Relaxed structures: SrAl2PtPb

In SrAl2PtPb, a fraction x of the Sr atoms was replaced by Ca. Every composition used one cell of 10 atoms with 2 of these sites, and the atoms and the lattice relaxed.

SrAl2PtPb (Fmm2), relaxed in r2SCAN (our DFT code):
{"group": "Fmm2", "cell": {"a": 6.239, "b": 6.251, "c": 11.759}, "sites": [["Al", "8b", 0.25, 0.25, 0.2298], ["Pb", "4a", 0, 0, 0.3916], ["Pt", "4a", 0, 0, 0.6333], ["Sr", "4a", 0, 0, 0.9959]]}

SrAl2PtPb (Fmm2), relaxed in PBEsol (our DFT code):
{"group": "Fmm2", "cell": {"a": 6.215, "b": 6.224, "c": 11.659}, "sites": [["Al", "8b", 0.25, 0.25, 0.2296], ["Pb", "4a", 0, 0, 0.3926], ["Pt", "4a", 0, 0, 0.6323], ["Sr", "4a", 0, 0, 0.9962]]}

SrAl2PtPb (Fmm2), relaxed in N12 (VASP):
{"group": "Fmm2", "cell": {"a": 6.197, "b": 6.201, "c": 11.644}, "sites": [["Al", "8b", 0.25, 0.25, 0.229], ["Pb", "4a", 0, 0, 0.392], ["Pt", "4a", 0, 0, 0.6316], ["Sr", "4a", 0, 0, 0.9986]]}

SrAl2PtPb (Fmm2), relaxed in LDA (GPAW):
{"group": "Fmm2", "cell": {"a": 6.16, "b": 6.166, "c": 11.541}, "sites": [["Al", "8b", 0.25, 0.25, 0.2302], ["Pb", "4a", 0, 0, 0.3928], ["Pt", "4a", 0, 0, 0.6319], ["Sr", "4a", 0, 0, 0.9953]]}

SrAl2PtPb (Fmm2), relaxed in r2SCAN+SOC (our DFT code):
{"group": "Fmm2", "cell": {"a": 6.229, "b": 6.239, "c": 11.738}, "sites": [["Al", "8b", 0.25, 0.25, 0.2297], ["Pb", "4a", 0, 0, 0.392], ["Pt", "4a", 0, 0, 0.6334], ["Sr", "4a", 0, 0, 0.9954]]}

SrAl2PtPb (Fmm2), relaxed in HSE06 (our DFT code):
{"group": "Fmm2", "cell": {"a": 6.241, "b": 6.249, "c": 11.739}, "sites": [["Al", "8b", 0.25, 0.25, 0.2298], ["Pb", "4a", 0, 0, 0.3919], ["Pt", "4a", 0, 0, 0.633], ["Sr", "4a", 0, 0, 0.9959]]}

SrAl2PtPb (Fmm2), relaxed in HISS (our DFT code):
{"group": "Fmm2", "cell": {"a": 6.213, "b": 6.225, "c": 11.733}, "sites": [["Al", "8b", 0.25, 0.25, 0.2303], ["Pb", "4a", 0, 0, 0.3916], ["Pt", "4a", 0, 0, 0.6324], ["Sr", "4a", 0, 0, 0.9958]]}

SrAl2PtPb (Fmm2), relaxed in rev-vdW-DF2 (CP2K):
{"group": "Fmm2", "cell": {"a": 6.293, "b": 6.297, "c": 11.887}, "sites": [["Al", "8b", 0.25, 0.25, 0.2279], ["Pb", "4a", 0, 0, 0.3921], ["Pt", "4a", 0, 0, 0.6334], ["Sr", "4a", 0, 0, 0.9991]]}

SrCaAl4Pt2Pb2 (Amm2), relaxed in PBEsol (our DFT code):
{"group": "Amm2", "cell": {"a": 6.098, "b": 6.117, "c": 11.823}, "sites": [["Al", "8f", 0.2514, 0.2486, 0.2707], ["Ca", "2b", 0.5, 0, 0.4956], ["Pb", "2a", 0, 0, 0.6081], ["Pb", "2b", 0.5, 0, 0.1072], ["Pt", "2a", 0, 0, 0.3725], ["Pt", "2b", 0.5, 0, 0.8721], ["Sr", "2a", 0, 0, 0.0013]]}

SrCaAl4Pt2Pb2 (Amm2), relaxed in N12 (VASP):
{"group": "Amm2", "cell": {"a": 6.056, "b": 6.072, "c": 11.901}, "sites": [["Al", "8f", 0.251, 0.2486, 0.2713], ["Ca", "2b", 0.5, 0, 0.4901], ["Pb", "2a", 0, 0, 0.6092], ["Pb", "2b", 0.5, 0, 0.1082], ["Pt", "2a", 0, 0, 0.3746], ["Pt", "2b", 0.5, 0, 0.8738], ["Sr", "2a", 0, 0, 0.9981]]}

SrCaAl4Pt2Pb2 (Amm2), relaxed in LDA (GPAW):
{"group": "Amm2", "cell": {"a": 6.046, "b": 6.058, "c": 11.696}, "sites": [["Al", "8f", 0.2514, 0.2485, 0.27], ["Ca", "2b", 0.5, 0, 0.4974], ["Pb", "2a", 0, 0, 0.608], ["Pb", "2b", 0.5, 0, 0.107], ["Pt", "2a", 0, 0, 0.3728], ["Pt", "2b", 0.5, 0, 0.8722], ["Sr", "2a", 0, 0, 0.0022]]}

SrCaAl4Pt2Pb2 (Amm2), relaxed in r2SCAN+SOC (our DFT code):
{"group": "Amm2", "cell": {"a": 6.122, "b": 6.133, "c": 11.85}, "sites": [["Al", "8f", 0.2515, 0.2485, 0.2703], ["Ca", "2b", 0.5, 0, 0.4976], ["Pb", "2a", 0, 0, 0.6085], ["Pb", "2b", 0.5, 0, 0.1076], ["Pt", "2a", 0, 0, 0.371], ["Pt", "2b", 0.5, 0, 0.8706], ["Sr", "2a", 0, 0, 0.0027]]}

SrCaAl4Pt2Pb2 (Amm2), relaxed in HSE06 (our DFT code):
{"group": "Amm2", "cell": {"a": 6.121, "b": 6.142, "c": 11.889}, "sites": [["Al", "8f", 0.2514, 0.2486, 0.2702], ["Ca", "2b", 0.5, 0, 0.4965], ["Pb", "2a", 0, 0, 0.6089], ["Pb", "2b", 0.5, 0, 0.108], ["Pt", "2a", 0, 0, 0.3719], ["Pt", "2b", 0.5, 0, 0.8715], ["Sr", "2a", 0, 0, 0.0018]]}

SrCaAl4Pt2Pb2 (Amm2), relaxed in HISS (our DFT code):
{"group": "Amm2", "cell": {"a": 6.092, "b": 6.11, "c": 11.899}, "sites": [["Al", "8f", 0.2511, 0.2488, 0.2697], ["Ca", "2b", 0.5, 0, 0.4962], ["Pb", "2a", 0, 0, 0.6092], ["Pb", "2b", 0.5, 0, 0.1085], ["Pt", "2a", 0, 0, 0.3728], ["Pt", "2b", 0.5, 0, 0.8722], ["Sr", "2a", 0, 0, 0.0019]]}

SrCaAl4Pt2Pb2 (Amm2), relaxed in rev-vdW-DF2 (CP2K):
{"group": "Amm2", "cell": {"a": 6.158, "b": 6.169, "c": 12.107}, "sites": [["Al", "8f", 0.251, 0.2484, 0.2726], ["Ca", "2b", 0.5, 0, 0.4902], ["Pb", "2a", 0, 0, 0.609], ["Pb", "2b", 0.5, 0, 0.108], ["Pt", "2a", 0, 0, 0.3726], ["Pt", "2b", 0.5, 0, 0.8716], ["Sr", "2a", 0, 0, 0.9977]]}

CaAl2PtPb (Fmm2), relaxed in r2SCAN (our DFT code):
{"group": "Fmm2", "cell": {"a": 6.009, "b": 6.027, "c": 12.015}, "sites": [["Al", "8b", 0.25, 0.25, 0.2294], ["Ca", "4a", 0, 0, 0.0053], ["Pb", "4a", 0, 0, 0.3918], ["Pt", "4a", 0, 0, 0.6244]]}

CaAl2PtPb (Fmm2), relaxed in PBEsol (our DFT code):
{"group": "Fmm2", "cell": {"a": 5.973, "b": 5.992, "c": 12.006}, "sites": [["Al", "8b", 0.25, 0.25, 0.229], ["Ca", "4a", 0, 0, 0.0072], ["Pb", "4a", 0, 0, 0.3922], ["Pt", "4a", 0, 0, 0.6228]]}

CaAl2PtPb (Fmm2), relaxed in N12 (VASP):
{"group": "Fmm2", "cell": {"a": 5.907, "b": 5.913, "c": 12.228}, "sites": [["Al", "8b", 0.25, 0.25, 0.2274], ["Ca", "4a", 0, 0, 0.0143], ["Pb", "4a", 0, 0, 0.391], ["Pt", "4a", 0, 0, 0.6201]]}

CaAl2PtPb (Fmm2), relaxed in r2SCAN+SOC (our DFT code):
{"group": "Fmm2", "cell": {"a": 6.002, "b": 6.016, "c": 11.985}, "sites": [["Al", "8b", 0.25, 0.25, 0.2294], ["Ca", "4a", 0, 0, 0.0048], ["Pb", "4a", 0, 0, 0.3921], ["Pt", "4a", 0, 0, 0.6246]]}

CaAl2PtPb (Fmm2), relaxed in HSE06 (our DFT code):
{"group": "Fmm2", "cell": {"a": 5.998, "b": 6.009, "c": 12.067}, "sites": [["Al", "8b", 0.25, 0.25, 0.2297], ["Ca", "4a", 0, 0, 0.0061], ["Pb", "4a", 0, 0, 0.3915], ["Pt", "4a", 0, 0, 0.6234]]}

CaAl2PtPb (Fmm2), relaxed in HISS (our DFT code):
{"group": "Fmm2", "cell": {"a": 5.982, "b": 5.986, "c": 12.042}, "sites": [["Al", "8b", 0.25, 0.25, 0.2302], ["Ca", "4a", 0, 0, 0.0056], ["Pb", "4a", 0, 0, 0.3912], ["Pt", "4a", 0, 0, 0.6231]]}

CaAl2PtPb (Fmm2), relaxed in rev-vdW-DF2 (CP2K):
{"group": "Fmm2", "cell": {"a": 6.019, "b": 6.026, "c": 12.347}, "sites": [["Al", "8b", 0.25, 0.25, 0.2266], ["Ca", "4a", 0, 0, 0.0133], ["Pb", "4a", 0, 0, 0.3914], ["Pt", "4a", 0, 0, 0.6225]]}
